Relaxed structures: In6PAs2Sb3

One point defect at a time was put into In6PAs2Sb3: As vacancy (site 2 of 2); In vacancy (site 4 of 6); As interstitial. The perfect cell has 24 atoms. Its lattice was held, and the atoms relaxed.

In6PAs2Sb3 (Cm), relaxed in r2SCAN:
{"group": "Cm", "cell": {"a": 23.097, "b": 4.466, "c": 7.723, "beta": 109.29}, "sites": [["As", "2a", 0.2908, 0, 0.6248], ["As", "2a", 0.4589, 0.5, 0.6222], ["In", "2a", 0.0047, 0.5, 0.5175], ["In", "2a", 0.1635, 0.5, 0.9773], ["In", "2a", 0.1665, 0, 0.5181], ["In", "2a", 0.3321, 0, 0.9866], ["In", "2a", 0.3344, 0.5, 0.5135], ["In", "2a", 0.4981, 0.5, 0.9834], ["P", "2a", 0.1252, 0.5, 0.6244], ["Sb", "2a", 0.1254, 0, 0.1273], ["Sb", "2a", 0.2911, 0.5, 0.1256], ["Sb", "2a", 0.4595, 0, 0.1292]]}

In6PAs2Sb3 (started in Cm), relaxed in PBEsol (doubtful: it relaxed to a cell whose proportions differ from the given one's by over 8%):
24
Lattice="-2.5761 -4.4477 7.2379 -2.5761 4.4477 7.2379 -8.9431 2.2239 -7.1939" pbc="T T T"
P -7.671 0 -2.671
In -7.209 2.224 -1.314
As -4.709 2.224 -0.294
In -0.079 0 0.093
Sb -8.946 2.224 0.926
In -4.216 0 1.138
As -1.711 -0.001 2.146
In -8.657 0 2.562
In -8.657 4.448 2.562
Sb -5.989 0 3.321
Sb -5.989 4.448 3.321
In -12.675 -0.001 3.604
In -12.675 4.447 3.604
P -10.247 0 4.567
In -5.613 -2.223 4.917
In -5.613 2.224 4.917
Sb -2.965 -2.224 5.718
Sb -2.965 2.224 5.718
In -9.785 2.224 5.924
As -7.285 2.224 6.943
In -2.656 0 7.331
Sb -11.522 2.224 8.164
In -6.792 0 8.376
As -4.287 -0.001 9.384

In6PAs2Sb3 (Cm), relaxed in r2SCAN+D3(BJ):
{"group": "Cm", "cell": {"a": 22.974, "b": 4.443, "c": 7.685, "beta": 109.27}, "sites": [["As", "2a", 0.0412, 0, 0.3782], ["As", "2a", 0.2093, 0.5, 0.3755], ["In", "2a", 0.002, 0, 0.0169], ["In", "2a", 0.1656, 0, 0.4863], ["In", "2a", 0.1679, 0.5, 0.0135], ["In", "2a", 0.3336, 0.5, 0.4817], ["In", "2a", 0.3365, 0, 0.0228], ["In", "2a", 0.4953, 0, 0.4823], ["P", "2a", 0.3748, 0, 0.3759], ["Sb", "2a", 0.0405, 0.5, 0.8705], ["Sb", "2a", 0.2089, 0, 0.8741], ["Sb", "2a", 0.3745, 0.5, 0.8723]]}

A neutral As vacancy (site 2 of 2) in In6PAs2Sb3 (Cm), 24-atom cell, relaxed in r2SCAN:
23
Lattice="-2.5844 -4.4661 7.2782 -2.5844 4.4661 7.2782 -8.9953 2.2331 -7.2422" pbc="T T T"
In -10.23 0.036 -3.545
In -6.96 2.226 -1.576
In -0.094 0.081 0.128
Sb -8.833 2.175 0.692
In -4.19 0.192 0.984
As -1.708 0.001 2.209
In -8.732 4.383 2.416
In -8.54 0.057 2.509
Sb -5.898 -0.299 3.358
Sb -6.105 4.424 3.475
In -12.717 -0.015 3.647
P -10.22 0.034 4.467
P -10.271 4.407 4.511
In -5.588 2.019 4.86
In -6.395 -2.401 5.454
Sb -3.377 -2.245 5.731
Sb -2.952 2.277 5.782
In -9.8 2.196 5.917
As -7.263 2.251 6.922
In -2.613 -0.047 7.288
Sb -11.56 2.26 8.16
In -6.72 0.514 8.816
As -4.179 0.038 9.468

A neutral As vacancy (site 2 of 2) in In6PAs2Sb3 (Cm), 24-atom cell, relaxed in PBEsol (doubtful: it relaxed to a cell whose proportions differ from the given one's by over 8%):
23
Lattice="-2.5761 -4.4477 7.2379 -2.5761 4.4477 7.2379 -8.9431 2.2239 -7.1939" pbc="T T T"
In -10.154 0.034 -3.544
In -6.936 2.221 -1.536
In -0.121 0.107 0.123
Sb -8.777 2.155 0.724
In -4.201 0.229 0.947
As -1.737 0.001 2.19
In -8.67 4.377 2.438
In -8.468 0.033 2.528
Sb -5.822 -0.369 3.343
Sb -6.044 4.463 3.49
In -12.647 -0.023 3.628
P -10.167 0.024 4.455
P -10.214 4.398 4.514
In -5.567 2.002 4.795
In -6.428 -2.364 5.537
Sb -3.396 -2.235 5.637
Sb -2.94 2.266 5.747
In -9.743 2.183 5.885
As -7.22 2.257 6.866
In -2.595 -0.069 7.236
Sb -11.518 2.244 8.109
In -6.684 0.504 8.737
As -4.154 0.024 9.404

A neutral As vacancy (site 2 of 2) in In6PAs2Sb3 (Cm), 24-atom cell, relaxed in r2SCAN+D3(BJ):
23
Lattice="-2.5731 -4.443 7.2418 -2.5731 4.443 7.2418 -8.9479 2.2215 -7.2031" pbc="T T T"
In -10.183 0.035 -3.522
In -6.912 2.224 -1.569
In -0.098 0.086 0.13
Sb -8.776 2.163 0.684
In -4.171 0.207 0.969
As -1.708 0 2.2
In -8.693 4.36 2.406
In -8.487 0.058 2.5
Sb -5.853 -0.324 3.338
Sb -6.076 4.404 3.469
In -12.652 -0.015 3.631
P -10.167 0.039 4.444
P -10.225 4.391 4.493
In -5.56 1.994 4.826
In -6.385 -2.398 5.466
Sb -3.376 -2.23 5.698
Sb -2.937 2.27 5.753
In -9.749 2.188 5.888
As -7.224 2.24 6.884
In -2.597 -0.047 7.25
Sb -11.502 2.251 8.119
In -6.694 0.503 8.768
As -4.16 0.035 9.418

A neutral In vacancy (site 4 of 6) in In6PAs2Sb3 (Cm), 24-atom cell, relaxed in r2SCAN:
23
Lattice="-2.5844 -4.4661 7.2782 -2.5844 4.4661 7.2782 -8.9953 2.2331 -7.2422" pbc="T T T"
P -7.724 -0.005 -2.689
As -4.957 2.226 -0.229
In -0.065 0.01 0.131
In -11.479 2.239 0.195
Sb -8.677 2.202 0.622
In -4.201 0.06 1.137
As -1.701 0.002 2.197
In -8.787 0.089 2.588
In -8.785 4.336 2.567
Sb -6.029 4.49 3.344
Sb -6.039 -0.031 3.354
In -12.676 0.056 3.605
In -12.676 4.431 3.619
P -10.32 0.007 4.601
In -5.695 2.228 4.993
In -5.79 -2.24 5.114
Sb -2.997 -2.212 5.741
Sb -2.972 2.229 5.743
In -9.876 2.238 5.826
As -7.376 2.245 7.02
Sb -11.521 2.227 8.217
In -6.801 -0.049 8.379
As -4.283 0.018 9.381

A neutral In vacancy (site 4 of 6) in In6PAs2Sb3 (Cm), 24-atom cell, relaxed in PBEsol (doubtful: it relaxed to a cell whose proportions differ from the given one's by over 8%):
23
Lattice="-2.5761 -4.4477 7.2379 -2.5761 4.4477 7.2379 -8.9431 2.2239 -7.1939" pbc="T T T"
In -8.992 2.24 -7.053
P -7.666 0.048 -2.634
As -5.013 2.221 -0.227
In -11.376 2.227 0.215
Sb -8.552 2.184 0.561
In -4.182 0.07 1.123
As -1.701 0.003 2.192
In -8.775 4.265 2.546
In -8.771 0.12 2.571
Sb -6.021 -0.032 3.335
Sb -6.015 4.478 3.324
In -12.594 0.057 3.598
In -12.595 4.408 3.613
P -10.256 -0.039 4.619
In -5.67 2.221 4.972
In -5.787 -2.229 5.109
Sb -2.994 -2.197 5.708
Sb -2.951 2.219 5.718
In -9.848 2.232 5.763
As -7.362 2.239 6.986
Sb -11.438 2.211 8.189
In -6.772 -0.053 8.328
As -4.26 0.016 9.329

A neutral In vacancy (site 4 of 6) in In6PAs2Sb3 (Cm), 24-atom cell, relaxed in r2SCAN+D3(BJ):
23
Lattice="-2.5731 -4.443 7.2418 -2.5731 4.443 7.2418 -8.9479 2.2215 -7.2031" pbc="T T T"
P -7.676 0.022 -2.655
As -4.97 2.217 -0.235
In -0.062 0.013 0.135
In -11.405 2.227 0.202
Sb -8.602 2.187 0.592
In -4.182 0.066 1.125
As -1.699 0.004 2.189
In -8.753 0.098 2.576
In -8.752 4.298 2.553
Sb -6.011 -0.031 3.334
Sb -6.001 4.467 3.324
In -12.603 0.053 3.594
In -12.607 4.41 3.608
P -10.26 -0.019 4.602
In -5.669 2.216 4.972
In -5.775 -2.228 5.094
Sb -2.99 -2.198 5.71
Sb -2.955 2.217 5.716
In -9.832 2.227 5.788
As -7.347 2.234 6.989
Sb -11.456 2.214 8.179
In -6.766 -0.053 8.334
As -4.259 0.016 9.337

A neutral As interstitial in In6PAs2Sb3 (Cm), 24-atom cell, spin-polarized, relaxed in r2SCAN:
25
Lattice="-2.5844 -4.4661 7.2782 -2.5844 4.4661 7.2782 -8.9953 2.2331 -7.2422" pbc="T T T"
As -8.514 0.461 -1.147
In -7.118 2.609 -1.037
As -4.616 2.32 -0.284
In -11.564 -2.121 0.078
In -11.497 2.36 0.158
Sb -8.91 -2.007 0.929
In -4.213 0.058 1.118
Sb -8.925 2.712 1.175
As -1.674 -0.006 2.065
In -8.628 0.286 2.529
In -8.636 4.906 2.831
Sb -5.967 0.088 3.322
Sb -5.936 4.605 3.413
In -12.721 -0.052 3.604
P -10.468 3.871 4.225
P -10.249 -0.056 4.506
In -5.576 2.31 4.934
In -5.493 -2.082 4.99
Sb -2.813 -2.091 5.721
Sb -2.922 2.317 5.744
In -9.757 2.014 5.943
As -7.272 2.277 6.955
In -6.822 0.057 8.415
As -4.328 -0.141 9.296
In -3.889 2.102 10.599

A neutral As interstitial in In6PAs2Sb3 (Cm), 24-atom cell, spin-polarized, relaxed in PBEsol (doubtful):
25
Lattice="-2.5761 -4.4477 7.2379 -2.5761 4.4477 7.2379 -8.9431 2.2239 -7.1939" pbc="T T T"
As -8.584 0.385 -1.051
In -7.118 2.52 -0.986
As -4.592 2.269 -0.324
In -11.495 -2.066 0.069
In -11.418 2.389 0.177
Sb -8.838 -1.917 0.905
In -4.195 0.048 1.106
Sb -8.87 2.796 1.233
As -1.666 0.002 2.034
In -8.598 0.35 2.55
In -8.606 5.017 2.915
Sb -5.943 0.038 3.295
Sb -5.901 4.537 3.361
In -12.66 -0.066 3.597
P -10.432 3.876 4.236
P -10.208 -0.103 4.507
In -5.432 -2.132 4.94
In -5.545 2.254 4.886
Sb -2.749 -2.025 5.667
Sb -2.909 2.341 5.713
In -9.68 1.987 5.898
As -7.219 2.252 6.912
In -6.796 0.018 8.329
As -4.315 -0.17 9.229
In -3.871 2.088 10.488

A neutral As interstitial in In6PAs2Sb3 (Cm), 24-atom cell, spin-polarized, relaxed in r2SCAN+D3(BJ):
25
Lattice="-2.5731 -4.443 7.2418 -2.5731 4.443 7.2418 -8.9479 2.2215 -7.2031" pbc="T T T"
As -8.495 0.45 -1.124
In -7.087 2.585 -1.033
As -4.594 2.295 -0.289
In -11.505 -2.102 0.077
In -11.431 2.358 0.171
Sb -8.861 -1.985 0.927
In -4.192 0.049 1.11
Sb -8.868 2.736 1.181
As -1.667 -0.011 2.05
In -8.587 0.308 2.512
In -8.598 4.919 2.854
Sb -5.94 0.078 3.301
Sb -5.904 4.576 3.396
In -12.656 -0.061 3.587
P -10.419 3.845 4.213
P -10.199 -0.066 4.478
In -5.547 2.288 4.907
In -5.458 -2.076 4.968
Sb -2.787 -2.065 5.688
Sb -2.905 2.309 5.713
In -9.708 1.991 5.917
As -7.237 2.258 6.919
In -6.797 0.047 8.366
As -4.314 -0.154 9.246
In -3.873 2.084 10.534
